Relaxed structures: ZnO

In ZnO, every O atom was replaced by S, Se or Te. Each began in the structure of ZnO, and the atoms and the lattice relaxed within its symmetry.

ZnO (I4/m), relaxed in HSE06 (VASP):
{"group": "I4/m", "cell": {"a": 8.239, "c": 3.371}, "sites": [["O", "8h", 0.1153, 0.7117, 0], ["Zn", "8h", 0.1168, 0.292, 0]]}

ZnO (I4/m), relaxed in WC (SIESTA):
{"group": "I4/m", "cell": {"a": 8.248, "c": 3.339}, "sites": [["O", "8h", 0.1171, 0.7119, 0], ["Zn", "8h", 0.1142, 0.2917, 0]]}

ZnS (I4/m), relaxed in HSE06 (VASP):
{"group": "I4/m", "cell": {"a": 9.919, "c": 3.863}, "sites": [["S", "8h", 0.107, 0.7197, 0], ["Zn", "8h", 0.1243, 0.2968, 0]]}

ZnS (I4/m), relaxed in PBEsol (VASP):
{"group": "I4/m", "cell": {"a": 9.82, "c": 3.813}, "sites": [["S", "8h", 0.107, 0.7205, 0], ["Zn", "8h", 0.1239, 0.2969, 0]]}

ZnSe (I4/m), relaxed in HSE06 (VASP):
{"group": "I4/m", "cell": {"a": 10.45, "c": 4.044}, "sites": [["Se", "8h", 0.1067, 0.7212, 0], ["Zn", "8h", 0.125, 0.2986, 0]]}

ZnSe (I4/m), relaxed in WC (SIESTA):
{"group": "I4/m", "cell": {"a": 10.505, "c": 3.996}, "sites": [["Se", "8h", 0.1052, 0.7266, 0], ["Zn", "8h", 0.1245, 0.3036, 0]]}

ZnTe (I4/m), relaxed in HSE06 (VASP):
{"group": "I4/m", "cell": {"a": 11.296, "c": 4.335}, "sites": [["Te", "8h", 0.1059, 0.7229, 0], ["Zn", "8h", 0.1254, 0.2996, 0]]}
